GeSb2Se2Te2 (Imm2)

The starting structure is that of GeSb2Te4 (I-4m2), with 1/2 of the Te replaced by Se in one ordered arrangement.

How was it computed?
The geometry is from PBEsol (420 eV cutoff) under symmetry constraints. Values from the machine-learned potential PET-MAD-S 1.6 and r2SCAN follow a separate relaxation.

Computing times, on virtual CPUs of a shared Intel Xeon (Granite Rapids) server
Method | k-points | One run
PBEsol | 5×5×5 | 2.2 min on 1 CPU
r2SCAN | 5×5×5 | 62 s on 1 CPU
PET-MAD-S 1.6 | n/a | under 1 s on 1 CPU
One run is the wall time to compute the 7-atom cell from scratch, at fixed geometry with those k-points, plus any analysis of its bands, orbitals and charges, which differs between methods.

A machine-learned potential finds that this structure, once disturbed, distorts and gains at least 28 meV per atom.

What does the calculation predict?
Property | Method and value
Formation energy (eV/atom) | PBEsol gives −0.087, PET-MAD-S 1.6 gives −0.077, r2SCAN gives −0.080
Volume per atom (Å³) | PBEsol gives 28.71, PET-MAD-S 1.6 gives 30.19, r2SCAN gives 30.31

It has no band gap in PBEsol.

What is known of its stability?
At 0 K, PET-MAD-S 1.6 finds it unstable, with imaginary vibration at the zone centre (down to 107i cm⁻¹).

Where are the atoms?
The crystal is orthorhombic (Imm2). Its primitive cell in fractional coordinates:
a, b, c = 7.192, 7.192, 7.192 Å; α, β, γ = 132.91°, 131.21°, 70.14°
Ge 0.9721 0.9721 0
Se 0.5118 0.0118 0.5
Se 0.7629 0.7629 0
Sb 0.4875 0.4875 0
Sb 0.7441 0.2441 0.5
Te 0.0219 0.5219 0.5
Te 0.2497 0.2497 0

Ge has 3 Se at 2.46 to 3.01 and 2 Te at 2.93 Å.